Crystal record: Ag5Cu2Au (Amm2)

This crystal was built from Ag5Cu3 (Pmm2) by replacing 33.3% of the Cu by Au in an ordered pattern, then rearranging the Au and Cu atoms into a pattern of space group Amm2.

How was it computed?
r2SCAN: meta-GGA DFT (VASP), gave the structure
PBEsol: plane-wave DFT (GPAW), relaxed for itself
MACE-MPA-0: machine-learned potential, relaxed for itself

Computing times, on virtual CPUs of a shared Intel Xeon server
Method | k-points | One run
r2SCAN (VASP) | 5×5×5 | not given
r2SCAN (GPAW) | 5×5×5 | 23 min on 8 CPUs
PBEsol (GPAW) | 5×5×5 | 3 min on 8 CPUs
TM (VASP) | 5×5×5 | not given
MACE-MPA-0 | n/a | under 1 s on 1 CPU
One run is the wall time to compute the 16-atom cell from scratch, at fixed geometry with those k-points, plus any analysis of its bands, orbitals and charges, which differs between methods.

The density of states is a broadened average over interpolated bands, and can be 20% or more from the value at the Fermi level itself. The k-mesh alone can make changes of about 3% in the density of states, so its trend here is hardly resolved.

Where are the atoms?
data_Ag5Cu2Au
_symmetry_space_group_name_H-M 'Amm2'
_symmetry_Int_Tables_number 38
_cell_length_a 5.852
_cell_length_b 5.828
_cell_length_c 15.034
_cell_angle_alpha 90
_cell_angle_beta 90
_cell_angle_gamma 90
loop_
_atom_site_label
_atom_site_fract_x
_atom_site_fract_y
_atom_site_fract_z
Cu1 0 0.2263 0.2527
Au1 0.2377 0 0.6407
Cu2 0.2275 0 0.138
Ag1 0 0.2406 0.0112
Ag2 0.5 0.2356 0.2524
Ag3 0.5 0.2401 0.0153
Ag4 0.2439 0 0.3811
Ag5 0.2428 0 0.8746

What does the calculation predict?
Property | Method and value
Formation energy (eV/atom) | r2SCAN gives 0.042, PBEsol gives 0.038, MACE-MPA-0 gives 0.039
Volume per atom (Å³) | r2SCAN gives 16.02, PBEsol gives 15.57, MACE-MPA-0 gives 16.64
Bulk modulus (GPa) | MACE-MPA-0 gives 94
Density of states within 0.4 eV of E_F (states/eV per atom) | r2SCAN gives 0.26, PBEsol gives 0.27

It has no band gap in r2SCAN.

What is known of its stability?
At 0 K, MACE-MPA-0 finds no imaginary vibration in a supercell of 64 atoms. In r2SCAN another ordering, of space group Pmm2, lies 21 meV/atom lower.